Relaxed structures: Al2PSb

The amount of As in Al2PSb was varied, by putting it in place of one Sb atom (site 1 of 3) in cells of 72, 36 and 24 atoms. In each cell the atoms and the lattice relaxed.

Al2PSb (Cm), relaxed in HSE06:
{"group": "Cm", "cell": {"a": 13.626, "b": 4.111, "c": 11.618, "beta": 115.17}, "sites": [["Al", "2a", 0.0119, 0, 0.496], ["Al", "2a", 0.0147, 0, 0.0172], ["Al", "2a", 0.1559, 0.5, 0.3306], ["Al", "2a", 0.164, 0.5, 0.8554], ["Al", "2a", 0.3168, 0, 0.6501], ["Al", "2a", 0.3363, 0, 0.1492], ["P", "2a", 0.0037, 0.5, 0.1253], ["P", "2a", 0.1634, 0, 0.4471], ["P", "2a", 0.1673, 0, 0.9664], ["Sb", "2a", 0.0015, 0.5, 0.6283], ["Sb", "2a", 0.3319, 0.5, 0.2854], ["Sb", "2a", 0.3326, 0.5, 0.799]]}

As substituting for Sb (site 1 of 3) in Al2PSb (Cm), 5.56% As, relaxed in HSE06:
72
Lattice="1.8588 6.1506 10.4994 1.8588 -6.1506 10.4994 13.5892 0 0.0074" pbc="T T T"
P 11.161 0 0.363
Al 3.905 0 1.64
Sb 1.309 0 2.121
Al 0.761 -2.045 3.677
Al 7.397 0 3.691
Al 0.761 2.045 3.677
Sb 11.728 -2.047 3.91
As 4.923 0 3.907
Sb 11.728 2.047 3.91
Al 4.193 -1.945 5.221
Al 4.193 1.945 5.221
Al 10.893 0 5.281
P 1.888 -2.029 5.784
P 8.581 0 5.787
P 1.888 2.029 5.784
Al 1.403 -4.087 7.015
Al 8.155 -2.047 7.033
Al 1.363 0 7.016
Al 8.155 2.047 7.033
Al 1.403 4.087 7.015
Sb 12.369 -4.093 7.5
Sb 5.537 -2.045 7.491
Sb 12.325 0 7.489
Sb 5.537 2.045 7.491
Sb 12.369 4.093 7.5
Al 4.826 -4.104 8.948
Al 11.613 -2.05 8.933
Al 4.81 0 8.936
Al 11.613 2.05 8.933
Al 4.826 4.104 8.948
P 2.431 -4.098 9.185
P 9.219 -2.051 9.184
P 2.409 0 9.183
P 9.219 2.051 9.184
P 2.431 4.098 9.185
Al 8.544 -4.1 10.325
Al 15.326 -2.052 10.33
Al 8.539 0 10.319
Al 15.326 2.052 10.33
Al 8.544 4.1 10.325
P 6.223 -4.118 10.884
P 12.995 -2.058 10.863
P 6.212 0 10.854
P 12.995 2.058 10.863
P 6.223 4.118 10.884
Al 12.488 -4.112 12.033
Al 5.718 -2.052 12.022
Al 12.503 0 12.024
Al 5.718 2.052 12.022
Al 12.488 4.112 12.033
Sb 9.907 -4.119 12.632
Sb 3.142 -2.053 12.61
Sb 9.934 0 12.612
Sb 3.142 2.053 12.61
Sb 9.907 4.119 12.632
Al 9.418 -2.049 14.178
Al 2.627 0 14.173
Al 9.418 2.049 14.178
Sb 6.798 -2.072 14.409
Sb 13.595 0 14.406
Sb 6.798 2.072 14.409
Al 12.801 -2.05 15.798
Al 6.014 0 15.796
Al 12.801 2.05 15.798
P 10.499 -2.052 16.313
P 3.713 0 16.304
P 10.499 2.052 16.313
Al 10.035 0 17.535
Sb 7.419 0 18.011
Al 13.498 0 19.429
P 11.098 0 19.687
Al 17.21 0 20.829

As substituting for Sb (site 1 of 3) in Al2PSb (Cm), 5.56% As, relaxed in PBEsol:
72
Lattice="1.8575 6.1433 10.4826 1.8575 -6.1433 10.4826 13.5626 0 0.0104" pbc="T T T"
P 11.141 0 0.364
Al 3.903 0 1.635
Sb 1.308 0 2.114
Al 0.765 -2.043 3.674
Al 7.382 0 3.69
Al 0.765 2.043 3.674
Sb 11.707 -2.045 3.903
As 4.914 0 3.899
Sb 11.707 2.045 3.903
Al 4.185 -1.942 5.212
Al 4.185 1.942 5.212
Al 10.866 0 5.272
P 1.884 -2.026 5.781
P 8.558 0 5.785
P 1.884 2.026 5.781
Al 1.407 -4.081 7.005
Al 8.142 -2.044 7.026
Al 1.362 0 7.007
Al 8.142 2.044 7.026
Al 1.407 4.081 7.005
Sb 12.35 -4.087 7.489
Sb 5.527 -2.044 7.48
Sb 12.3 0 7.476
Sb 5.527 2.044 7.48
Sb 12.35 4.087 7.489
Al 4.815 -4.101 8.938
Al 11.589 -2.048 8.922
Al 4.797 0 8.924
Al 11.589 2.048 8.922
Al 4.815 4.101 8.938
P 2.427 -4.093 9.174
P 9.202 -2.048 9.174
P 2.402 0 9.171
P 9.202 2.048 9.174
P 2.427 4.093 9.174
Al 8.528 -4.096 10.306
Al 15.295 -2.05 10.314
Al 8.522 0 10.3
Al 15.295 2.05 10.314
Al 8.528 4.096 10.306
P 12.971 -2.056 10.847
P 6.201 0 10.835
P 12.971 2.056 10.847
P 6.214 -4.115 10.867
P 6.214 4.115 10.867
Al 12.468 -4.108 12.011
Al 5.714 -2.049 11.998
Al 12.485 0 12.001
Al 5.714 2.049 11.998
Al 12.468 4.108 12.011
Sb 9.89 -4.116 12.612
Sb 3.139 -2.051 12.586
Sb 9.917 0 12.59
Sb 3.139 2.051 12.586
Sb 9.89 4.116 12.612
Al 9.408 -2.046 14.16
Al 2.631 0 14.153
Al 9.408 2.046 14.16
Sb 6.789 -2.07 14.384
Sb 13.573 0 14.382
Sb 6.789 2.07 14.384
Al 12.777 -2.047 15.775
Al 6.003 0 15.772
Al 12.777 2.047 15.775
P 10.479 -2.049 16.296
P 3.706 0 16.285
P 10.479 2.049 16.296
Al 10.023 0 17.512
Sb 7.41 0 17.984
Al 13.476 0 19.4
P 11.083 0 19.661
Al 17.18 0 20.795

As substituting for Sb (site 1 of 3) in Al2PSb (Cm), 5.56% As, relaxed in r2SCAN:
72
Lattice="1.8616 6.1569 10.5102 1.8616 -6.1569 10.5102 13.604 0 0.0084" pbc="T T T"
P 11.174 0 0.364
Al 3.911 0 1.643
Sb 1.312 0 2.124
Al 0.762 -2.047 3.682
Al 7.402 0 3.696
Al 0.762 2.047 3.682
Sb 11.741 -2.049 3.914
As 4.928 0 3.912
Sb 11.741 2.049 3.914
Al 4.197 -1.945 5.226
Al 4.197 1.945 5.226
Al 10.903 0 5.287
P 1.891 -2.03 5.79
P 8.589 0 5.793
P 1.891 2.03 5.79
Al 1.406 -4.091 7.023
Al 8.164 -2.049 7.041
Al 1.365 0 7.023
Al 8.164 2.049 7.041
Al 1.406 4.091 7.023
Sb 12.383 -4.097 7.508
Sb 5.543 -2.047 7.498
Sb 12.338 0 7.497
Sb 5.543 2.047 7.498
Sb 12.383 4.097 7.508
Al 11.627 -2.052 8.943
Al 4.817 0 8.946
Al 11.627 2.052 8.943
Al 4.832 -4.109 8.957
Al 4.832 4.109 8.957
P 2.435 -4.102 9.195
P 9.23 -2.053 9.194
P 2.413 0 9.192
P 9.23 2.053 9.194
P 2.435 4.102 9.195
Al 8.554 -4.104 10.336
Al 15.343 -2.054 10.342
Al 8.549 0 10.33
Al 15.343 2.054 10.342
Al 8.554 4.104 10.336
P 6.231 -4.123 10.895
P 13.01 -2.06 10.875
P 6.22 0 10.864
P 13.01 2.06 10.875
P 6.231 4.123 10.895
Al 12.503 -4.116 12.046
Al 5.726 -2.054 12.034
Al 12.518 0 12.036
Al 5.726 2.054 12.034
Al 12.503 4.116 12.046
Sb 9.919 -4.124 12.646
Sb 3.147 -2.055 12.623
Sb 9.946 0 12.626
Sb 3.147 2.055 12.623
Sb 9.919 4.124 12.646
Al 9.429 -2.051 14.195
Al 2.63 0 14.188
Al 9.429 2.051 14.195
Sb 6.806 -2.075 14.424
Sb 13.61 0 14.421
Sb 6.806 2.075 14.424
Al 12.815 -2.052 15.815
Al 6.02 0 15.813
Al 12.815 2.052 15.815
P 10.512 -2.054 16.33
P 3.719 0 16.321
P 10.512 2.054 16.33
Al 10.048 0 17.554
Sb 7.428 0 18.03
Al 13.515 0 19.449
P 11.113 0 19.708
Al 17.231 0 20.851

As substituting for Sb (site 1 of 3) in Al2PSb (Cm), 11.1% As, relaxed in HSE06:
36
Lattice="6.7792 -6.1366 0.0038 -6.7792 -6.1366 -0.0038 4.9243 0 -10.4694" pbc="T T T"
P 2.485 -8.172 -10.085
P 9.279 -6.137 -10.112
P 2.485 -4.102 -10.085
Al 1.977 -10.238 -8.945
Al 1.977 -2.035 -8.945
Al 2.039 -6.137 -8.838
Sb -0.551 -6.137 -8.36
Sb 6.176 -8.167 -8.346
Sb 6.176 -4.107 -8.346
Al -1.094 -8.176 -6.804
Al 5.53 -6.137 -6.793
Al -1.094 -4.098 -6.804
Sb 3.069 -10.208 -6.572
As 3.06 -6.137 -6.577
Sb 3.069 -2.065 -6.572
Al 2.331 -8.077 -5.263
Al 2.331 -4.196 -5.263
Al 9.022 -6.137 -5.201
P 0.03 -8.162 -4.7
P 6.715 -6.137 -4.702
P 0.03 -4.111 -4.7
Al -0.467 -10.217 -3.475
Al -0.485 -6.137 -3.471
Al -0.467 -2.056 -3.475
Sb 3.694 -8.185 -3.01
Sb -3.107 -6.137 -3.004
Sb 3.694 -4.089 -3.01
Al 2.959 -10.232 -1.553
Al 2.969 -6.137 -1.568
Al 2.959 -2.041 -1.553
P 0.57 -10.225 -1.314
P 0.568 -6.137 -1.313
P 0.57 -2.048 -1.314
Al -0.118 -8.184 -0.174
Al 6.682 -6.137 -0.177
Al -0.118 -4.089 -0.174

As substituting for Sb (site 1 of 3) in Al2PSb (Cm), 11.1% As, relaxed in PBEsol:
36
Lattice="6.7663 -6.1294 0.0056 -6.7663 -6.1294 -0.0056 4.9123 0 -10.4506" pbc="T T T"
P 2.478 -8.161 -10.067
P 9.259 -6.129 -10.094
P 2.478 -4.098 -10.067
Al 1.974 -10.226 -8.935
Al 1.974 -2.033 -8.935
Al 2.038 -6.129 -8.825
Sb -0.551 -6.129 -8.35
Sb 6.162 -8.156 -8.333
Sb 6.162 -4.103 -8.333
Al -1.088 -8.166 -6.79
Al 5.517 -6.129 -6.777
Al -1.088 -4.093 -6.79
Sb 3.062 -10.196 -6.562
As 3.052 -6.129 -6.568
Sb 3.062 -2.062 -6.562
Al 2.324 -8.066 -5.255
Al 2.324 -4.193 -5.255
Al 8.997 -6.129 -5.192
P 0.027 -8.152 -4.685
P 6.694 -6.129 -4.687
P 0.027 -4.106 -4.685
Al -0.463 -10.204 -3.468
Al -0.484 -6.129 -3.462
Al -0.463 -2.055 -3.468
Sb 3.688 -8.177 -3.004
Sb -3.103 -6.129 -3.002
Sb 3.688 -4.081 -3.004
Al 2.961 -6.129 -1.565
Al 2.95 -10.221 -1.547
Al 2.95 -2.038 -1.547
P 0.567 -10.213 -1.309
P 0.566 -6.129 -1.307
P 0.567 -2.046 -1.309
Al -0.12 -8.175 -0.177
Al 6.668 -6.129 -0.178
Al -0.12 -4.084 -0.177

As substituting for Sb (site 1 of 3) in Al2PSb (Cm), 11.1% As, relaxed in r2SCAN:
36
Lattice="6.7862 -6.1426 0.0043 -6.7862 -6.1426 -0.0043 4.9287 0 -10.4791" pbc="T T T"
P 2.488 -8.179 -10.094
P 9.288 -6.143 -10.121
P 2.488 -4.106 -10.094
Al 1.979 -10.248 -8.954
Al 1.979 -2.037 -8.954
Al 2.042 -6.143 -8.844
Sb 6.182 -8.174 -8.353
Sb -0.551 -6.143 -8.367
Sb 6.182 -4.111 -8.353
Al -1.096 -8.184 -6.81
Al 5.531 -6.143 -6.798
Al -1.096 -4.102 -6.81
Sb 3.071 -10.218 -6.578
As 3.062 -6.143 -6.583
Sb 3.071 -2.067 -6.578
Al 2.333 -8.083 -5.269
Al 2.333 -4.202 -5.269
Al 9.029 -6.143 -5.205
P 0.03 -8.17 -4.705
P 6.721 -6.143 -4.707
P 0.03 -4.115 -4.705
Al -0.467 -10.227 -3.478
Al -0.486 -6.143 -3.474
Al -0.467 -2.058 -3.478
Sb 3.697 -8.193 -3.013
Sb -3.11 -6.143 -3.007
Sb 3.697 -4.092 -3.013
Al 2.962 -10.242 -1.554
Al 2.973 -6.143 -1.57
Al 2.962 -2.043 -1.554
P 0.571 -10.235 -1.316
P 0.569 -6.143 -1.314
P 0.571 -2.05 -1.316
Al -0.118 -8.192 -0.174
Al 6.689 -6.143 -0.176
Al -0.118 -4.093 -0.174

As substituting for Sb (site 1 of 3) in Al2PSb (Cm), 16.7% As, relaxed in HSE06:
24
Lattice="-6.7657 2.041 -0.0028 0.0001 8.1644 0.0001 -1.8496 -2.0413 -10.4401" pbc="T T T"
P -4.278 2.014 -10.078
P -4.28 6.147 -10.031
Al -4.787 4.066 -8.927
Al -4.745 0.014 -8.797
Sb -7.363 4.06 -8.331
Sb -7.344 8.186 -8.314
Al -1.249 0 -6.769
Al -7.856 6.122 -6.789
As -3.715 0 -6.553
Sb -3.701 4.082 -6.552
Al -4.478 1.945 -5.27
Al -4.439 6.22 -5.239
P -6.785 2.023 -4.716
P -6.737 6.143 -4.686
Al -7.216 4.077 -3.486
Al -7.245 8.17 -3.457
Sb -3.08 2.024 -3.04
Sb -3.086 6.141 -2.978
Al -3.814 4.059 -1.579
Al -3.798 8.189 -1.531
P -6.199 4.075 -1.319
P -6.192 8.172 -1.306
Al -0.111 0 -0.165
Al -0.11 4.082 -0.183

As substituting for Sb (site 1 of 3) in Al2PSb (Cm), 16.7% As, relaxed in PBEsol:
24
Lattice="-6.7546 2.0388 -0.004 0 8.1551 0.0001 -1.8484 -2.0388 -10.4201" pbc="T T T"
P -4.272 2.01 -10.062
P -4.275 6.142 -10.01
Al -4.778 4.06 -8.917
Al -4.735 0.015 -8.783
Sb -7.352 4.054 -8.32
Sb -7.332 8.178 -8.302
Al -1.248 0 -6.753
Al -7.839 6.115 -6.775
As -3.71 0 -6.543
Sb -3.695 4.078 -6.542
Al -4.477 1.941 -5.265
Al -4.433 6.215 -5.228
P -6.778 2.02 -4.703
P -6.727 6.136 -4.672
Al -7.201 4.073 -3.48
Al -7.233 8.161 -3.449
Sb -3.073 2.022 -3.04
Sb -3.082 6.135 -2.969
Al -3.812 4.051 -1.576
Al -3.794 8.184 -1.525
P -6.191 4.069 -1.314
P -6.182 8.164 -1.302
Al -0.114 0 -0.167
Al -0.111 4.078 -0.187

As substituting for Sb (site 1 of 3) in Al2PSb (Cm), 16.7% As, relaxed in r2SCAN:
24
Lattice="-6.7724 2.043 -0.0032 0 8.1719 0.0001 -1.8521 -2.0431 -10.4496" pbc="T T T"
P -4.282 2.016 -10.087
P -4.284 6.153 -10.04
Al -4.792 4.07 -8.935
Al -4.749 0.014 -8.804
Sb -7.371 4.064 -8.339
Sb -7.351 8.194 -8.321
Al -1.254 0 -6.774
Al -7.865 6.128 -6.795
As -3.72 0 -6.559
Sb -3.706 4.086 -6.558
Al -4.483 1.945 -5.276
Al -4.444 6.227 -5.245
P -6.792 2.024 -4.721
P -6.743 6.149 -4.691
Al -7.223 4.081 -3.489
Al -7.253 8.177 -3.461
Sb -3.083 2.026 -3.044
Sb -3.09 6.147 -2.982
Al -3.817 4.063 -1.581
Al -3.802 8.197 -1.532
P -6.205 4.079 -1.321
P -6.198 8.18 -1.308
Al -0.111 0 -0.165
Al -0.11 4.086 -0.183
